Relaxed structures from a DFT study of Nb on Si's site in GeSi (F-43m); ordered model

They can include metastable forms, forms that only their symmetry keeps from distorting, and reference structures, such as a clean host or a free molecule. Many lattices were held, and may come from another functional.

A supercell with the defect (32 Ge, 1 Nb and 31 Si atoms, charge -1, net moment 2 μB), relaxed in r2SCAN:
64
Lattice="0 11.1066 0 -11.1066 0 0 0 0 11.1066" pbc="T T T"
Ge -5.558 0.004 0.001
Ge -2.772 2.778 0.001
Ge -11.105 5.552 0.001
Ge -5.539 5.571 0.003
Ge -8.331 8.338 0.001
Ge -2.791 8.319 0.003
Nb -9.718 1.391 1.388
Si -4.165 1.391 1.388
Si -6.921 4.188 1.375
Si -1.408 4.188 1.401
Si -9.718 6.945 1.388
Si -4.165 6.945 1.388
Si -6.921 9.701 1.401
Si -1.409 9.701 1.375
Ge -2.772 0.004 2.775
Ge -5.558 2.778 2.775
Ge -0.069 2.849 2.845
Ge -8.331 5.552 2.775
Ge -2.791 5.571 2.773
Ge -11.105 8.338 2.775
Ge -5.539 8.319 2.773
Ge -8.261 11.041 2.845
Si -6.921 1.379 4.185
Si -1.409 1.404 4.185
Si -9.731 4.188 4.185
Si -4.166 4.166 4.162
Si -6.944 6.944 4.162
Si -1.385 6.946 4.162
Si -9.705 9.701 4.185
Si -4.164 9.724 4.162
Ge -11.105 0.004 5.548
Ge -8.331 2.778 5.549
Ge -5.539 0.007 5.568
Ge -2.791 2.777 5.567
Ge -11.103 5.571 5.567
Ge -5.555 5.554 5.551
Ge -8.333 8.319 5.568
Ge -2.775 8.335 5.551
Si -9.718 1.391 6.941
Si -4.165 1.392 6.941
Si -6.944 4.165 6.941
Si -1.385 4.166 6.942
Si -9.718 6.945 6.941
Si -4.165 6.944 6.941
Si -6.944 9.724 6.942
Si -1.386 9.724 6.94
Ge -8.331 0.004 8.334
Ge -2.791 0.007 8.315
Ge -11.105 2.778 8.334
Ge -5.539 2.776 8.315
Ge -8.333 5.571 8.315
Ge -2.775 5.554 8.332
Ge -11.103 8.319 8.315
Ge -5.555 8.335 8.332
Si -6.921 1.404 9.698
Si -1.409 1.379 9.698
Si -9.705 4.189 9.698
Si -4.164 4.165 9.721
Si -6.944 6.946 9.721
Si -1.386 6.944 9.721
Si -9.731 9.701 9.698
Si -4.166 9.724 9.721
Ge -8.261 2.849 11.037
Ge -0.069 11.041 11.037

A supercell with the defect (108 Ge, 1 Nb and 107 Si atoms, charge -1, net moment 2 μB), relaxed in r2SCAN:
216
Lattice="0 16.6599 0 -16.6599 0 0 0 0 16.6599" pbc="T T T"
Ge -11.113 0.002 0
Ge -5.552 0.001 0
Ge -8.331 2.776 0
Ge -2.772 2.776 0.001
Ge -16.657 5.547 0
Ge -11.083 5.577 0.004
Ge -5.554 5.554 -0.002
Ge -13.884 8.328 0
Ge -8.322 8.338 -0.001
Ge -2.777 8.33 -0.002
Ge -11.106 11.106 -0.002
Ge -5.561 11.099 -0.001
Ge 0.001 11.108 0
Ge -13.884 13.888 0.001
Ge -8.329 13.883 -0.002
Ge -2.801 13.859 0.005
Nb -15.275 1.385 1.392
Si -9.723 1.388 1.389
Si -4.163 1.388 1.389
Si -12.47 4.19 1.372
Si -6.942 4.165 1.388
Si -1.413 4.188 1.401
Si -15.272 6.937 1.389
Si -9.703 6.957 1.388
Si -4.181 6.957 1.388
Si -12.495 9.718 1.388
Si -6.942 9.717 1.389
Si -1.389 9.718 1.388
Si -15.272 12.497 1.389
Si -9.703 12.479 1.388
Si -4.182 12.478 1.389
Si -12.472 15.247 1.401
Si -1.415 15.244 1.374
Si -6.942 15.271 1.388
Ge -8.331 0.001 2.776
Ge -2.771 0.002 2.775
Ge -11.113 2.777 2.774
Ge -5.552 2.777 2.776
Ge -13.883 5.547 2.774
Ge -8.329 5.554 2.777
Ge -2.799 5.577 2.771
Ge -11.105 8.33 2.777
Ge -5.56 8.338 2.778
Ge 0.001 8.329 2.776
Ge -13.883 11.108 2.776
Ge -8.322 11.1 2.778
Ge -2.777 11.106 2.777
Ge -16.658 13.889 2.775
Ge -11.083 13.861 2.771
Ge -5.553 13.883 2.777
Ge -0.074 2.849 2.851
Ge -13.811 16.586 2.851
Si -12.472 1.376 4.19
Si -6.942 1.388 4.165
Si -1.416 1.403 4.192
Si -15.284 4.188 4.19
Si -9.722 4.161 4.161
Si -4.165 4.166 4.166
Si -12.499 6.938 4.161
Si -6.942 6.941 4.166
Si -1.39 6.942 4.167
Si -15.272 9.718 4.165
Si -9.718 9.717 4.166
Si -4.165 9.719 4.166
Si -12.494 12.495 4.166
Si -6.941 12.495 4.166
Si -1.385 12.498 4.161
Si -15.257 15.244 4.192
Si -9.718 15.27 4.167
Si -4.162 15.275 4.161
Ge -16.658 0.002 5.547
Ge -13.884 2.776 5.548
Ge -11.083 0.006 5.575
Ge -5.553 -0.001 5.554
Ge -8.329 2.778 5.554
Ge -2.801 2.772 5.578
Ge -16.654 5.577 5.575
Ge -11.108 5.552 5.551
Ge -5.553 5.554 5.553
Ge -13.882 8.33 5.554
Ge -8.33 8.329 5.554
Ge -2.777 8.331 5.553
Ge -11.106 11.107 5.553
Ge -5.552 11.108 5.554
Ge -0.001 11.106 5.554
Ge -13.888 13.859 5.578
Ge -8.329 13.883 5.553
Ge -2.774 13.886 5.551
Si -15.272 1.388 6.939
Si -12.499 4.161 6.939
Si -6.942 4.166 6.942
Si -1.39 4.166 6.942
Si -9.72 6.94 6.94
Si -4.165 6.941 6.942
Si -12.494 9.718 6.942
Si -6.942 9.718 6.942
Si -1.39 9.719 6.942
Si -9.719 12.495 6.942
Si -4.163 12.496 6.94
Si -12.494 15.27 6.942
Si -6.941 15.27 6.942
Si -1.385 15.275 6.939
Si -9.703 1.388 6.958
Si -4.182 1.388 6.959
Si -15.271 6.957 6.958
Si -15.272 12.478 6.959
Ge -13.883 0.001 8.328
Ge -8.322 -0.001 8.337
Ge -2.777 -0.001 8.33
Ge -11.106 2.778 8.33
Ge -5.561 2.778 8.338
Ge 0.001 2.777 8.328
Ge -13.882 5.554 8.33
Ge -8.33 5.554 8.329
Ge -2.777 5.554 8.33
Ge -11.106 8.33 8.329
Ge -5.553 8.33 8.329
Ge -0.001 8.338 8.337
Ge -13.882 11.099 8.338
Ge -8.33 11.107 8.329
Ge -2.777 11.108 8.329
Ge -11.106 13.883 8.33
Ge -5.552 13.883 8.329
Ge -0.001 13.883 8.33
Si -12.495 1.388 9.719
Si -6.942 1.388 9.719
Si -1.389 1.388 9.719
Si -15.272 4.165 9.719
Si -9.718 4.165 9.718
Si -4.166 4.166 9.719
Si -12.494 6.942 9.718
Si -6.942 6.941 9.719
Si -1.389 6.941 9.719
Si -15.272 9.717 9.719
Si -9.719 9.718 9.719
Si -4.165 9.718 9.718
Si -12.494 12.494 9.719
Si -6.942 12.495 9.718
Si -1.39 12.495 9.718
Si -15.272 15.271 9.719
Si -9.718 15.27 9.719
Si -4.165 15.27 9.718
Ge -11.105 0 11.106
Ge -5.56 -0.001 11.099
Ge 0.001 0.001 11.107
Ge -13.884 2.776 11.108
Ge -8.322 2.778 11.099
Ge -2.777 2.778 11.106
Ge -11.106 5.554 11.106
Ge -5.552 5.554 11.107
Ge 0 5.554 11.106
Ge -13.882 8.338 11.099
Ge -8.33 8.33 11.106
Ge -2.777 8.329 11.107
Ge -11.106 11.108 11.107
Ge -5.553 11.107 11.106
Ge -0.001 11.1 11.099
Ge -13.882 13.883 11.106
Ge -8.33 13.883 11.107
Ge -2.777 13.883 11.106
Si -15.272 1.388 12.5
Si -9.703 1.388 12.479
Si -4.181 1.388 12.48
Si -12.494 4.166 12.494
Si -6.942 4.165 12.495
Si -1.385 4.161 12.498
Si -9.719 6.941 12.496
Si -4.164 6.94 12.497
Si -15.271 6.957 12.479
Si -12.494 9.718 12.495
Si -6.942 9.718 12.495
Si -1.389 9.717 12.495
Si -15.271 12.479 12.48
Si -9.72 12.496 12.497
Si -4.165 12.495 12.495
Si -12.499 15.275 12.498
Si -6.942 15.27 12.495
Si -1.39 15.27 12.494
Ge -13.883 0.002 13.89
Ge -8.329 0 13.882
Ge -2.799 0.006 13.859
Ge -16.657 2.777 13.89
Ge -11.083 2.773 13.859
Ge -5.554 2.778 13.882
Ge -13.887 5.577 13.859
Ge -8.329 5.554 13.883
Ge -2.774 5.552 13.885
Ge -11.106 8.331 13.883
Ge -5.552 8.33 13.882
Ge 0 8.33 13.882
Ge -13.882 11.106 13.882
Ge -8.33 11.108 13.882
Ge -2.776 11.107 13.883
Ge -16.654 13.861 13.859
Ge -11.108 13.886 13.885
Ge -5.553 13.883 13.883
Si -12.47 1.405 15.247
Si -1.413 1.376 15.249
Si -15.255 4.19 15.246
Si -15.284 15.247 15.249
Si -6.942 1.388 15.272
Si -9.718 4.166 15.27
Si -4.162 4.161 15.275
Si -12.494 6.942 15.27
Si -6.942 6.942 15.271
Si -1.385 6.938 15.275
Si -15.272 9.718 15.272
Si -9.718 9.718 15.271
Si -4.166 9.718 15.271
Si -12.498 12.498 15.275
Si -6.942 12.494 15.271
Si -1.39 12.495 15.27
Si -9.722 15.275 15.275
Si -4.165 15.27 15.27
Ge -13.812 2.848 16.588
Ge -0.074 16.586 16.588

A supercell with the defect (32 Ge, 1 Nb and 31 Si atoms, charge -1, net moment 2 μB), relaxed in HSE06 with r2SCAN's correction to the forces for the k-mesh:
64
Lattice="0 11.0927 0 -11.0927 0 0 0 0 11.0927" pbc="T T T"
Ge -5.55 0.003 0
Ge -2.767 2.773 0
Ge -11.09 5.542 0
Ge -5.531 5.562 0.003
Ge -8.32 8.326 0
Ge -2.787 8.306 0.003
Nb -9.708 1.384 1.388
Si -4.16 1.386 1.387
Si -6.913 4.18 1.374
Si -1.408 4.181 1.4
Si -9.707 6.933 1.387
Si -4.161 6.932 1.387
Si -6.912 9.685 1.4
Si -1.409 9.684 1.375
Ge -2.767 0.002 2.771
Ge -5.55 2.772 2.771
Ge -0.07 2.844 2.843
Ge -8.32 5.542 2.77
Ge -2.787 5.562 2.77
Ge -11.09 8.326 2.771
Ge -5.531 8.305 2.77
Ge -8.248 11.022 2.844
Si -6.912 1.374 4.182
Si -1.409 1.399 4.182
Si -9.719 4.181 4.181
Si -4.161 4.156 4.158
Si -6.937 6.931 4.158
Si -1.384 6.933 4.157
Si -9.694 9.684 4.182
Si -4.159 9.708 4.158
Ge -11.09 0.002 5.54
Ge -8.32 2.773 5.541
Ge -5.548 5.545 5.544
Ge -2.77 8.322 5.544
Ge -5.531 0.003 5.561
Ge -2.787 2.77 5.56
Ge -11.089 5.562 5.56
Ge -8.323 8.306 5.56
Si -9.707 1.386 6.933
Si -4.161 1.386 6.934
Si -6.936 4.156 6.933
Si -1.385 4.156 6.935
Si -9.706 6.932 6.934
Si -4.16 6.932 6.934
Si -6.937 9.708 6.935
Si -1.384 9.708 6.933
Ge -8.32 0.003 8.324
Ge -2.787 0.003 8.304
Ge -11.09 2.772 8.323
Ge -5.531 2.77 8.304
Ge -2.771 5.545 8.321
Ge -8.323 5.562 8.304
Ge -11.089 8.305 8.304
Ge -5.548 8.322 8.321
Si -6.913 1.399 9.686
Si -1.408 1.374 9.685
Si -9.694 4.18 9.686
Si -4.16 4.156 9.71
Si -6.937 6.933 9.71
Si -1.385 6.931 9.71
Si -9.719 9.685 9.685
Si -4.162 9.708 9.71
Ge -8.25 2.843 11.023
Ge -0.07 11.022 11.021

A supercell with the defect (32 Ge, 1 Nb and 31 Si atoms, charge -1, net moment 2 μB), relaxed in PBEsol with r2SCAN's correction to the forces for the k-mesh:
64
Lattice="0 11.1205 0 -11.1205 0 0 0 0 11.1205" pbc="T T T"
Ge -5.563 0.002 0.001
Ge -2.776 2.779 0.001
Ge -11.118 5.557 0.001
Ge -5.546 5.574 0.002
Ge -8.341 8.345 0.001
Ge -2.793 8.327 0.002
Nb -9.731 1.389 1.391
Si -4.171 1.389 1.391
Si -6.932 4.189 1.382
Si -1.41 4.189 1.4
Si -9.731 6.95 1.391
Si -4.171 6.95 1.391
Si -6.932 9.711 1.4
Si -1.41 9.711 1.382
Ge -2.776 0.002 2.778
Ge -5.563 2.779 2.778
Ge -0.059 2.84 2.839
Ge -8.341 5.557 2.778
Ge -2.793 5.574 2.777
Ge -11.118 8.345 2.778
Ge -5.546 8.327 2.777
Ge -8.281 11.062 2.839
Si -6.932 1.38 4.19
Si -1.41 1.399 4.19
Si -9.74 4.189 4.19
Si -4.172 4.167 4.168
Si -6.954 6.949 4.168
Si -1.388 6.951 4.168
Si -9.722 9.711 4.19
Si -4.17 9.733 4.168
Ge -11.118 0.002 5.556
Ge -5.546 0.003 5.573
Ge -8.341 2.779 5.556
Ge -2.793 2.778 5.573
Ge -11.117 5.574 5.573
Ge -5.561 5.559 5.558
Ge -8.342 8.327 5.573
Ge -2.778 8.343 5.558
Si -6.954 4.167 6.95
Si -1.388 9.733 6.95
Si -9.731 1.389 6.951
Si -4.171 1.389 6.951
Si -1.388 4.167 6.952
Si -9.731 6.95 6.951
Si -4.171 6.95 6.951
Si -6.954 9.733 6.952
Ge -8.341 0.002 8.344
Ge -2.793 0.003 8.326
Ge -11.118 2.779 8.344
Ge -5.546 2.778 8.326
Ge -8.342 5.574 8.326
Ge -2.778 5.559 8.341
Ge -11.117 8.327 8.326
Ge -5.561 8.343 8.341
Si -6.932 1.399 9.712
Si -1.41 1.38 9.712
Si -9.722 4.189 9.712
Si -4.17 4.167 9.734
Si -1.388 6.949 9.734
Si -6.954 6.951 9.734
Si -9.74 9.711 9.712
Si -4.172 9.733 9.734
Ge -8.281 2.84 11.061
Ge -0.059 11.062 11.061
